Relaxed structures: GaN

In GaN, a fraction x of the N atoms was replaced by As. Every composition used one cell of 12 atoms with 6 of these sites, and the atoms and the lattice relaxed.

GaN (P63mc), relaxed in rev-vdW-DF2 (VASP):
{"group": "P6_3mc", "cell": {"a": 3.201, "c": 5.22}, "sites": [["Ga", "2b", "1/3", "2/3", 0.9998], ["N", "2b", "1/3", "2/3", 0.6234]]}

GaN (P63mc), relaxed in SOGGA (VASP):
{"group": "P6_3mc", "cell": {"a": 3.173, "c": 5.169}, "sites": [["Ga", "2b", "1/3", "2/3", 0.4999], ["N", "2b", "1/3", "2/3", 0.1233]]}

Ga3AsN2 (Cmc21), relaxed in SOGGA (VASP):
{"group": "Cmc2_1", "cell": {"a": 10.329, "b": 5.915, "c": 5.571}, "sites": [["As", "4a", 0, 0.3285, 0.3754], ["Ga", "4a", 0, 0.2674, 0.9487], ["Ga", "8b", 0.1928, 0.1485, 0.5247], ["N", "8b", 0.1763, 0.1524, 0.8784]]}

Ga3AsN2 (Cmc21), relaxed in r2SCAN+rVV10 (our DFT code):
{"group": "Cmc2_1", "cell": {"a": 10.345, "b": 5.92, "c": 5.587}, "sites": [["As", "4a", 0, 0.3266, 0.3752], ["Ga", "4a", 0, 0.2712, 0.9511], ["Ga", "8b", 0.1921, 0.1482, 0.5238], ["N", "8b", 0.1759, 0.1539, 0.8782]]}

Ga2AsN (Cm), relaxed in rev-vdW-DF2 (VASP):
{"group": "Cm", "cell": {"a": 6.269, "b": 10.771, "c": 5.886, "beta": 90.05}, "sites": [["As", "2a", 0.493, 0.5, 0.8748], ["As", "4b", 0.1691, 0.1734, 0.3742], ["Ga", "2a", 0.1226, 0.5, 0.0327], ["Ga", "2a", 0.4421, 0.5, 0.4634], ["Ga", "4b", 0.0165, 0.3569, 0.5395], ["Ga", "4b", 0.2018, 0.1935, 0.9632], ["N", "2a", 0.1415, 0.5, 0.3791], ["N", "4b", 0.013, 0.3423, 0.8784]]}

Ga2AsN (Cm), relaxed in SOGGA (VASP):
{"group": "Cm", "cell": {"a": 6.198, "b": 10.645, "c": 5.812, "beta": 90.1}, "sites": [["As", "2a", 0.1734, 0.5, 0.1243], ["As", "4b", 0.4978, 0.1734, 0.6262], ["Ga", "2a", 0.0451, 0, 0.966], ["Ga", "2a", 0.2254, 0.5, 0.5378], ["Ga", "4b", 0.15, 0.1428, 0.4594], ["Ga", "4b", 0.4639, 0.1942, 0.0385], ["N", "2a", 0.026, 0, 0.6214], ["N", "4b", 0.1534, 0.1575, 0.1208]]}

Ga2AsN (Cm), relaxed in r2SCAN+rVV10 (our DFT code):
{"group": "Cm", "cell": {"a": 6.208, "b": 10.654, "c": 5.829, "beta": 90.05}, "sites": [["As", "2a", 0.1747, 0.5, 0.1251], ["As", "4b", 0.4966, 0.1733, 0.626], ["Ga", "2a", 0.0445, 0, 0.9671], ["Ga", "2a", 0.2231, 0.5, 0.5361], ["Ga", "4b", 0.1496, 0.1433, 0.4607], ["Ga", "4b", 0.466, 0.1932, 0.0367], ["N", "2a", 0.0239, 0, 0.621], ["N", "4b", 0.1548, 0.1579, 0.1215]]}

Ga2AsN (Cm), relaxed in HISS (our DFT code):
{"group": "Cm", "cell": {"a": 6.185, "b": 10.625, "c": 5.804, "beta": 90.06}, "sites": [["As", "2a", 0.1741, 0.5, 0.1253], ["As", "4b", 0.4971, 0.1733, 0.6258], ["Ga", "2a", 0.0443, 0, 0.9673], ["Ga", "2a", 0.2237, 0.5, 0.5366], ["Ga", "4b", 0.1497, 0.1432, 0.4606], ["Ga", "4b", 0.4658, 0.1932, 0.0369], ["N", "2a", 0.0241, 0, 0.6204], ["N", "4b", 0.1544, 0.158, 0.1216]]}

Ga2AsN (Cm), relaxed in HSE06 (our DFT code):
{"group": "Cm", "cell": {"a": 6.231, "b": 10.703, "c": 5.841, "beta": 90.06}, "sites": [["As", "2a", 0.1741, 0.5, 0.125], ["As", "4b", 0.497, 0.1733, 0.6257], ["Ga", "2a", 0.0448, 0, 0.9671], ["Ga", "2a", 0.2241, 0.5, 0.5371], ["Ga", "4b", 0.1495, 0.1431, 0.4603], ["Ga", "4b", 0.4654, 0.1935, 0.0375], ["N", "2a", 0.0245, 0, 0.6205], ["N", "4b", 0.1544, 0.1579, 0.1213]]}

Ga6As5N (P31m), relaxed in SOGGA (VASP):
{"group": "P31m", "cell": {"a": 6.644, "c": 6.305}, "sites": [["As", "2b", "1/3", "2/3", 0.8755], ["As", "3c", 0, 0.6855, 0.3748], ["Ga", "1a", 0, 0, 0.5669], ["Ga", "2b", "1/3", "2/3", 0.4893], ["Ga", "3c", 0, 0.7172, 0.9867], ["N", "1a", 0, 0, 0.88]]}

Ga6As5N (P31m), relaxed in r2SCAN+rVV10 (our DFT code):
{"group": "P31m", "cell": {"a": 6.651, "c": 6.315}, "sites": [["As", "2b", "1/3", "2/3", 0.1251], ["As", "3c", 0, 0.3155, 0.625], ["Ga", "1a", 0, 0, 0.435], ["Ga", "2b", "1/3", "2/3", 0.5103], ["Ga", "3c", 0, 0.2836, 0.0127], ["N", "1a", 0, 0, 0.1204]]}

Ga6As5N (P31m), relaxed in HSE06 (our DFT code):
{"group": "P31m", "cell": {"a": 6.689, "c": 6.343}, "sites": [["As", "2b", "1/3", "2/3", 0.125], ["As", "3c", 0, 0.3152, 0.6247], ["Ga", "1a", 0, 0, 0.4343], ["Ga", "2b", "1/3", "2/3", 0.5106], ["Ga", "3c", 0, 0.283, 0.0131], ["N", "1a", 0, 0, 0.1202]]}

GaAs (P63mc), relaxed in rev-vdW-DF2 (VASP):
{"group": "P6_3mc", "cell": {"a": 4.026, "c": 6.648}, "sites": [["As", "2b", "1/3", "2/3", 0.1248], ["Ga", "2b", "1/3", "2/3", 0.4984]]}

GaAs (P63mc), relaxed in SOGGA (VASP):
{"group": "P6_3mc", "cell": {"a": 3.976, "c": 6.555}, "sites": [["As", "2b", "1/3", "2/3", 0.8754], ["Ga", "2b", "1/3", "2/3", 0.5014]]}

GaAs (P63mc), relaxed in HISS (our DFT code):
{"group": "P6_3mc", "cell": {"a": 3.976, "c": 6.554}, "sites": [["As", "2b", "1/3", "2/3", 0.8754], ["Ga", "2b", "1/3", "2/3", 0.5014]]}
